Relaxed structures: CrIr3

A uniaxial stress strained CrIr3 along [0001]. Positive strain is tensile. The atoms and the rest of the lattice relaxed, so that the only stress is the imposed one.

CrIr3 (P63/mmc), spin-polarized, relaxed in PBEsol (VASP):
{"group": "P6_3/mmc", "cell": {"a": 5.379, "c": 4.267}, "sites": [["Cr", "2d", "1/3", "2/3", 0.75], ["Ir", "6h", 0.169, 0.3381, 0.25]]}

CrIr3 (P63/mmc), spin-polarized, relaxed in LDA (our DFT code) (doubtful):
{"group": "P6_3/mmc", "cell": {"a": 5.344, "c": 4.239}, "sites": [["Cr", "2d", "1/3", "2/3", 0.75], ["Ir", "6h", 0.1693, 0.3386, 0.25]]}

CrIr3 (P63/mmc), +0.75% uniaxial strain along [0001], spin-polarized, relaxed in PBEsol (VASP):
{"group": "P6_3/mmc", "cell": {"a": 5.37, "c": 4.299}, "sites": [["Cr", "2d", "1/3", "2/3", 0.75], ["Ir", "6h", 0.1688, 0.3376, 0.25]]}

CrIr3 (P63/mmc), +0.75% uniaxial strain along [0001], spin-polarized, relaxed in LDA (our DFT code) (doubtful):
{"group": "P6_3/mmc", "cell": {"a": 5.335, "c": 4.271}, "sites": [["Cr", "2d", "1/3", "2/3", 0.75], ["Ir", "6h", 0.1691, 0.3383, 0.25]]}

CrIr3 (P63/mmc), +0.75% uniaxial strain along [0001], spin-polarized, relaxed in r2SCAN (our DFT code) (doubtful):
{"group": "P6_3/mmc", "cell": {"a": 5.403, "c": 4.347}, "sites": [["Cr", "2d", "1/3", "2/3", 0.75], ["Ir", "6h", 0.1678, 0.3355, 0.25]]}

CrIr3 (P63/mmc), +1.5% uniaxial strain along [0001], spin-polarized, relaxed in PBEsol (VASP):
{"group": "P6_3/mmc", "cell": {"a": 5.362, "c": 4.331}, "sites": [["Cr", "2d", "1/3", "2/3", 0.75], ["Ir", "6h", 0.1685, 0.3371, 0.25]]}

CrIr3 (P63/mmc), +1.5% uniaxial strain along [0001], spin-polarized, relaxed in LDA (our DFT code) (doubtful):
{"group": "P6_3/mmc", "cell": {"a": 5.326, "c": 4.302}, "sites": [["Cr", "2d", "1/3", "2/3", 0.75], ["Ir", "6h", 0.1689, 0.3379, 0.25]]}

CrIr3 (P63/mmc), +1.5% uniaxial strain along [0001], spin-polarized, relaxed in r2SCAN (our DFT code) (doubtful):
{"group": "P6_3/mmc", "cell": {"a": 5.396, "c": 4.379}, "sites": [["Cr", "2d", "1/3", "2/3", 0.75], ["Ir", "6h", 0.1676, 0.3351, 0.25]]}

CrIr3 (P63/mmc), +2.25% uniaxial strain along [0001], spin-polarized, relaxed in PBEsol (VASP):
{"group": "P6_3/mmc", "cell": {"a": 5.354, "c": 4.363}, "sites": [["Cr", "2d", "1/3", "2/3", 0.75], ["Ir", "6h", 0.1683, 0.3366, 0.25]]}

CrIr3 (P63/mmc), +2.25% uniaxial strain along [0001], spin-polarized, relaxed in LDA (our DFT code) (doubtful):
{"group": "P6_3/mmc", "cell": {"a": 5.317, "c": 4.334}, "sites": [["Cr", "2d", "1/3", "2/3", 0.75], ["Ir", "6h", 0.1688, 0.3375, 0.25]]}

CrIr3 (P63/mmc), +2.25% uniaxial strain along [0001], spin-polarized, relaxed in r2SCAN (our DFT code) (doubtful):
{"group": "P6_3/mmc", "cell": {"a": 5.389, "c": 4.412}, "sites": [["Cr", "2d", "1/3", "2/3", 0.75], ["Ir", "6h", 0.1674, 0.3348, 0.25]]}

CrIr3 (P63/mmc), +2.25% uniaxial strain along [0001], other dimensions held, spin-polarized, relaxed in PBEsol (VASP):
{"group": "P6_3/mmc", "cell": {"a": 5.379, "c": 4.363}, "sites": [["Cr", "2d", "1/3", "2/3", 0.75], ["Ir", "6h", 0.1683, 0.3366, 0.25]]}

CrIr3 (P63/mmc), +2.25% uniaxial strain along [0001], other dimensions held, spin-polarized, relaxed in LDA (our DFT code) (doubtful):
{"group": "P6_3/mmc", "cell": {"a": 5.344, "c": 4.334}, "sites": [["Cr", "2d", "1/3", "2/3", 0.75], ["Ir", "6h", 0.1688, 0.3377, 0.25]]}

CrIr3 (P63/mmc), +2.25% uniaxial strain along [0001], other dimensions held, spin-polarized, relaxed in r2SCAN (our DFT code) (doubtful):
{"group": "P6_3/mmc", "cell": {"a": 5.411, "c": 4.412}, "sites": [["Cr", "2d", "1/3", "2/3", 0.75], ["Ir", "6h", 0.1674, 0.3348, 0.25]]}
